Relaxed structures: AgAl

Biaxial strain was applied to AgAl in the (0001) plane. Positive strain is tensile. The atoms and the rest of the lattice relaxed, so that the only stress is the imposed one.

AgAl (P-6m2), -1.6% biaxial strain in the (0001) plane, relaxed in LDA (VASP):
{"group": "P-6m2", "cell": {"a": 2.851, "c": 4.401}, "sites": [["Ag", "1a", 0, 0, 0], ["Al", "1f", "2/3", "1/3", 0.5]]}

AgAl (P-6m2), -0.8% biaxial strain in the (0001) plane, relaxed in LDA (VASP):
{"group": "P-6m2", "cell": {"a": 2.874, "c": 4.363}, "sites": [["Ag", "1a", 0, 0, 0], ["Al", "1f", "2/3", "1/3", 0.5]]}

AgAl (P-6m2), +0.8% biaxial strain in the (0001) plane, relaxed in LDA (VASP):
{"group": "P-6m2", "cell": {"a": 2.92, "c": 4.299}, "sites": [["Ag", "1a", 0, 0, 0], ["Al", "1f", "2/3", "1/3", 0.5]]}

AgAl (P-6m2), +1.6% biaxial strain in the (0001) plane, relaxed in LDA (VASP):
{"group": "P-6m2", "cell": {"a": 2.944, "c": 4.268}, "sites": [["Ag", "1a", 0, 0, 0], ["Al", "1f", "2/3", "1/3", 0.5]]}

AgAl (P-6m2), +1.6% biaxial strain in the (0001) plane, other dimensions held, relaxed in LDA (VASP):
{"group": "P-6m2", "cell": {"a": 2.944, "c": 4.334}, "sites": [["Ag", "1a", 0, 0, 0], ["Al", "1f", "2/3", "1/3", 0.5]]}
